Computed properties of Cd5MgS3Te3 (Cm)

Cd5MgS3Te3 was built from Cd5ZnS3Te3 (Cm; itself made from CdS by substitution) by replacing Zn by Mg.

How was it computed?
VASP relaxed the cell in HSE06, with PBE PAW potentials (Mg, S, Cd, Te_GW), a 450 eV cutoff, Gaussian smearing of 0.02 eV, 25% exact exchange screened at 0.2 1/Å, and energies, forces and stresses corrected to twice the k-points along each axis by r2SCAN's change. A copy was also relaxed with r2SCAN (VASP).

Computing times, on virtual CPUs of a shared Intel Xeon server
Method | k-points | One run
HSE06 (VASP) | 3×3×2 | not given
r2SCAN (VASP) | 6×6×3 | not given
GLLB-SC (GPAW) | 6×6×3 | 5.6 min on 4 CPUs
mTASK (VASP) | 6×6×3 | not given
TPSSh (VASP) | 3×3×2 | not given
One run is the wall time to compute the 12-atom cell from scratch, at fixed geometry with those k-points, plus any analysis of its bands, orbitals and charges, which differs between methods. Semilocal runs correct the energies, forces and stresses of HSE06 (VASP) for a coarse k-mesh, and a single run's time leaves them out.

Spin-orbit coupling is left out of the properties listed below, though the crystal holds Te. The formation energy's elemental references include the S8 molecule. The HSE06 k-mesh is coarse, which can put its gap about 0.1 eV off.

Where are the atoms?
data_Cd5MgS3Te3
_symmetry_space_group_name_H-M 'Cm'
_symmetry_Int_Tables_number 8
_cell_length_a 16.23
_cell_length_b 4.39
_cell_length_c 10.355
_cell_angle_alpha 90
_cell_angle_beta 105.41
_cell_angle_gamma 90
loop_
_atom_site_label
_atom_site_fract_x
_atom_site_fract_y
_atom_site_fract_z
S1 0.9907 0 0.3498
S2 0.9363 0 0.7337
S3 0.5886 0 0.0743
Mg1 0.0391 0 0.5951
Cd1 0.4057 0 0.2831
Cd2 0.1041 0 0.216
Cd3 0.7846 0 0.5754
Cd4 0.7107 0 0.9614
Cd5 0.4535 0 0.8729
Te1 0.2679 0 0.4017
Te2 0.6421 0 0.6809
Te3 0.3226 0 0.0098

What is known of its stability?
At 0 K, the machine-learned potential MACE-MPA-0 finds no imaginary vibration in a supercell of 24 atoms.

What does the calculation predict?
Property | Method and value
Band gap (eV) | HSE06 gives 1.58, r2SCAN gives 1.16
Formation energy (eV/atom) | HSE06 gives −0.738, r2SCAN gives −0.762
Volume per atom (Å³) | HSE06 gives 29.64, r2SCAN gives 29.56

In HSE06 the gap is direct; the valence edge is mainly Te p; the conduction edge is mainly Cd s and S s. mTASK in the program VASP disagrees on the band gap, giving 2.28 eV. Local-orbital PBEsol in the program GPAW disagrees on the band gap, giving 0.59 eV.